Relaxed structures: ZrTiSe4

In ZrTiSe4, one Zr atom in 4 was replaced by Nb, Hf or Ta. All runs used one cell of 24 atoms, in which the atoms and the lattice relaxed.

ZrTiSe4 (P2/m), relaxed in vdW-DF2 (VASP):
{"group": "P2/m", "cell": {"a": 6.377, "b": 3.807, "c": 6.597, "beta": 90.07}, "sites": [["Se", "2m", 0.2417, 0, 0.3446], ["Se", "2n", 0.2494, 0.5, 0.8225], ["Ti", "1f", 0, 0.5, 0.5], ["Zr", "1a", 0, 0, 0]]}

ZrTiSe4 (P2/m), relaxed in r2SCAN+D3(BJ)-ATM (our DFT code):
{"group": "P2/m", "cell": {"a": 6.133, "b": 3.674, "c": 6.37, "beta": 90.06}, "sites": [["Se", "2m", 0.247, 0, 0.3455], ["Se", "2n", 0.2553, 0.5, 0.8213], ["Ti", "1f", 0, 0.5, 0.5], ["Zr", "1a", 0, 0, 0]]}

Nb substituting for Zr in ZrTiSe4 (P2/m), 1 in 4, relaxed in r2SCAN+D3(BJ) (our DFT code):
{"group": "C2/m", "cell": {"a": 12.197, "b": 14.514, "c": 8.754, "beta": 134.11}, "sites": [["Nb", "2a", 0, 0, 0], ["Se", "4i", 0.2013, 0, 0.6528], ["Se", "4i", 0.2086, 0.5, 0.6668], ["Se", "8j", 0.04, 0.3746, 0.8198], ["Se", "8j", 0.0422, 0.1211, 0.8269], ["Se", "8j", 0.2016, 0.2492, 0.6546], ["Ti", "8j", 0.2499, 0.375, 0.5011], ["Zr", "2b", 0, 0.5, 0], ["Zr", "4g", 0, 0.249, 0]]}

Nb substituting for Zr in ZrTiSe4 (P2/m), 1 in 4, relaxed in rVV10 (our DFT code):
{"group": "C2/m", "cell": {"a": 12.272, "b": 14.667, "c": 8.83, "beta": 133.99}, "sites": [["Nb", "2a", 0, 0, 0], ["Se", "4i", 0.1997, 0, 0.6531], ["Se", "4i", 0.2065, 0.5, 0.6663], ["Se", "8j", 0.0422, 0.3746, 0.8204], ["Se", "8j", 0.0442, 0.1213, 0.8269], ["Se", "8j", 0.1999, 0.2493, 0.6549], ["Ti", "8j", 0.2499, 0.1249, 0.4984], ["Zr", "2b", 0, 0.5, 0], ["Zr", "4g", 0, 0.2489, 0]]}

Nb substituting for Zr in ZrTiSe4 (P2/m), 1 in 4, relaxed in vdW-DF2 (VASP):
{"group": "C2/m", "cell": {"a": 12.784, "b": 15.09, "c": 9.135, "beta": 134.35}, "sites": [["Nb", "2a", 0, 0, 0], ["Se", "4i", 0.2059, 0, 0.6539], ["Se", "4i", 0.2127, 0.5, 0.6672], ["Se", "8j", 0.0364, 0.3746, 0.8211], ["Se", "8j", 0.0385, 0.1213, 0.8279], ["Se", "8j", 0.2061, 0.2493, 0.6557], ["Ti", "8j", 0.2494, 0.375, 0.5005], ["Zr", "2b", 0, 0.5, 0], ["Zr", "4g", 0, 0.249, 0]]}

Nb substituting for Zr in ZrTiSe4 (P2/m), 1 in 4, relaxed in r2SCAN+D3(BJ)-ATM (our DFT code):
{"group": "C2/m", "cell": {"a": 12.288, "b": 14.538, "c": 8.792, "beta": 134.28}, "sites": [["Nb", "2a", 0, 0, 0], ["Se", "4i", 0.2023, 0, 0.6528], ["Se", "4i", 0.2097, 0.5, 0.6669], ["Se", "8j", 0.039, 0.3746, 0.8198], ["Se", "8j", 0.0412, 0.121, 0.827], ["Se", "8j", 0.2025, 0.2492, 0.6547], ["Ti", "8j", 0.2498, 0.375, 0.5011], ["Zr", "2b", 0, 0.5, 0], ["Zr", "4g", 0, 0.249, 0]]}

Nb substituting for Zr in ZrTiSe4 (P2/m), 1 in 4, relaxed in HSE06+D3(BJ) (our DFT code):
{"group": "C2/m", "cell": {"a": 11.733, "b": 14.226, "c": 8.51, "beta": 133.56}, "sites": [["Nb", "2a", 0, 0, 0], ["Se", "4i", 0.1956, 0, 0.6523], ["Se", "4i", 0.2029, 0.5, 0.6664], ["Se", "8j", 0.0456, 0.3745, 0.8189], ["Se", "8j", 0.0479, 0.121, 0.8262], ["Se", "8j", 0.1958, 0.249, 0.654], ["Ti", "8j", 0.2498, 0.3751, 0.5013], ["Zr", "2b", 0, 0.5, 0], ["Zr", "4g", 0, 0.2486, 0]]}

Hf substituting for Zr in ZrTiSe4 (P2/m), 1 in 4, relaxed in r2SCAN+D3(BJ) (our DFT code):
{"group": "C2/m", "cell": {"a": 12.19, "b": 14.658, "c": 8.799, "beta": 133.79}, "sites": [["Hf", "2a", 0, 0, 0], ["Se", "4i", 0.0473, 0, 0.3425], ["Se", "4i", 0.0485, 0.5, 0.3457], ["Se", "8j", 0.0485, 0.2503, 0.3457], ["Se", "8j", 0.2166, 0.1239, 0.177], ["Se", "8j", 0.2181, 0.3749, 0.179], ["Ti", "8j", 0.2498, 0.1249, 0.5001], ["Zr", "2b", 0, 0.5, 0], ["Zr", "4g", 0, 0.2496, 0]]}

Hf substituting for Zr in ZrTiSe4 (P2/m), 1 in 4, relaxed in rVV10 (our DFT code):
{"group": "C2/m", "cell": {"a": 12.238, "b": 14.81, "c": 8.862, "beta": 133.58}, "sites": [["Hf", "2a", 0, 0, 0], ["Se", "4i", 0.0454, 0, 0.3427], ["Se", "4i", 0.0463, 0.5, 0.3454], ["Se", "8j", 0.0463, 0.2502, 0.3455], ["Se", "8j", 0.2187, 0.1241, 0.1768], ["Se", "8j", 0.2201, 0.3749, 0.1785], ["Ti", "8j", 0.2499, 0.375, 0.4994], ["Zr", "2b", 0, 0.5, 0], ["Zr", "4g", 0, 0.2497, 0]]}

Hf substituting for Zr in ZrTiSe4 (P2/m), 1 in 4, relaxed in vdW-DF2 (VASP):
{"group": "C2/m", "cell": {"a": 12.754, "b": 15.212, "c": 9.165, "beta": 134.03}, "sites": [["Hf", "2a", 0, 0, 0], ["Se", "4i", 0.0504, 0, 0.3416], ["Se", "4i", 0.0515, 0.5, 0.3446], ["Se", "8j", 0.0515, 0.2504, 0.3448], ["Se", "8j", 0.2121, 0.124, 0.1759], ["Se", "8j", 0.2137, 0.3749, 0.1778], ["Ti", "8j", 0.25, 0.125, 0.5009], ["Zr", "2b", 0, 0.5, 0], ["Zr", "4g", 0, 0.2494, 0]]}

Hf substituting for Zr in ZrTiSe4 (P2/m), 1 in 4, relaxed in r2SCAN+D3(BJ)-ATM (our DFT code):
{"group": "C2/m", "cell": {"a": 12.277, "b": 14.681, "c": 8.836, "beta": 133.95}, "sites": [["Hf", "2a", 0, 0, 0], ["Se", "4i", 0.0482, 0, 0.3424], ["Se", "4i", 0.0495, 0.5, 0.3457], ["Se", "8j", 0.0494, 0.2503, 0.3457], ["Se", "8j", 0.2156, 0.1239, 0.177], ["Se", "8j", 0.2171, 0.3749, 0.179], ["Ti", "8j", 0.2498, 0.1249, 0.5001], ["Zr", "2b", 0, 0.5, 0], ["Zr", "4g", 0, 0.2496, 0]]}

Hf substituting for Zr in ZrTiSe4 (P2/m), 1 in 4, relaxed in HSE06+D3(BJ) (our DFT code):
{"group": "C2/m", "cell": {"a": 11.731, "b": 14.414, "c": 8.568, "beta": 133.17}, "sites": [["Hf", "2a", 0, 0, 0], ["Se", "4i", 0.0427, 0, 0.344], ["Se", "4i", 0.0435, 0.5, 0.346], ["Se", "8j", 0.0435, 0.2502, 0.3461], ["Se", "8j", 0.2231, 0.1243, 0.1783], ["Se", "8j", 0.224, 0.3749, 0.1796], ["Ti", "8j", 0.25, 0.125, 0.5002], ["Zr", "2b", 0, 0.5, 0], ["Zr", "4g", 0, 0.2497, 0]]}

Ta substituting for Zr in ZrTiSe4 (P2/m), 1 in 4, relaxed in r2SCAN+D3(BJ) (our DFT code):
{"group": "C2/m", "cell": {"a": 12.216, "b": 14.522, "c": 8.761, "beta": 134.15}, "sites": [["Se", "4i", 0.2017, 0, 0.6532], ["Se", "4i", 0.2105, 0.5, 0.6686], ["Se", "8j", 0.0399, 0.3746, 0.8195], ["Se", "8j", 0.0422, 0.1204, 0.8285], ["Se", "8j", 0.2016, 0.2489, 0.6545], ["Ta", "2a", 0, 0, 0], ["Ti", "8j", 0.2488, 0.3747, 0.4987], ["Zr", "2b", 0, 0.5, 0], ["Zr", "4g", 0, 0.2492, 0]]}

Ta substituting for Zr in ZrTiSe4 (P2/m), 1 in 4, relaxed in rVV10 (our DFT code):
{"group": "C2/m", "cell": {"a": 12.282, "b": 14.684, "c": 8.838, "beta": 134.0}, "sites": [["Se", "4i", 0.2, 0, 0.6535], ["Se", "4i", 0.2083, 0.5, 0.6679], ["Se", "8j", 0.042, 0.3746, 0.82], ["Se", "8j", 0.0442, 0.1207, 0.8285], ["Se", "8j", 0.2, 0.2489, 0.6548], ["Ta", "2a", 0, 0, 0], ["Ti", "8j", 0.2485, 0.3747, 0.4983], ["Zr", "2b", 0, 0.5, 0], ["Zr", "4g", 0, 0.249, 0]]}

Ta substituting for Zr in ZrTiSe4 (P2/m), 1 in 4, relaxed in vdW-DF2 (VASP):
{"group": "C2/m", "cell": {"a": 12.801, "b": 15.098, "c": 9.143, "beta": 134.37}, "sites": [["Se", "4i", 0.2063, 0, 0.6547], ["Se", "4i", 0.2147, 0.5, 0.669], ["Se", "8j", 0.0364, 0.3745, 0.8208], ["Se", "8j", 0.0387, 0.1207, 0.8296], ["Se", "8j", 0.2061, 0.2488, 0.6556], ["Ta", "2a", 0, 0, 0], ["Ti", "8j", 0.2474, 0.3745, 0.4962], ["Zr", "2b", 0, 0.5, 0], ["Zr", "4g", 0, 0.2488, 0]]}

Ta substituting for Zr in ZrTiSe4 (P2/m), 1 in 4, relaxed in r2SCAN+D3(BJ)-ATM (our DFT code):
{"group": "C2/m", "cell": {"a": 12.306, "b": 14.544, "c": 8.799, "beta": 134.32}, "sites": [["Se", "4i", 0.2026, 0, 0.6532], ["Se", "4i", 0.2115, 0.5, 0.6687], ["Se", "8j", 0.0389, 0.3746, 0.8195], ["Se", "8j", 0.0413, 0.1204, 0.8286], ["Se", "8j", 0.2026, 0.2489, 0.6545], ["Ta", "2a", 0, 0, 0], ["Ti", "8j", 0.2488, 0.3747, 0.4987], ["Zr", "2b", 0, 0.5, 0], ["Zr", "4g", 0, 0.2492, 0]]}

Ta substituting for Zr in ZrTiSe4 (P2/m), 1 in 4, relaxed in HSE06+D3(BJ) (our DFT code):
{"group": "C2/m", "cell": {"a": 11.751, "b": 14.238, "c": 8.52, "beta": 133.59}, "sites": [["Se", "4i", 0.1959, 0, 0.6525], ["Se", "4i", 0.2039, 0.5, 0.667], ["Se", "8j", 0.0454, 0.3745, 0.8187], ["Se", "8j", 0.0479, 0.1207, 0.8274], ["Se", "8j", 0.1958, 0.2488, 0.6538], ["Ta", "2a", 0, 0, 0], ["Ti", "8j", 0.249, 0.3748, 0.4993], ["Zr", "2b", 0, 0.5, 0], ["Zr", "4g", 0, 0.249, 0]]}
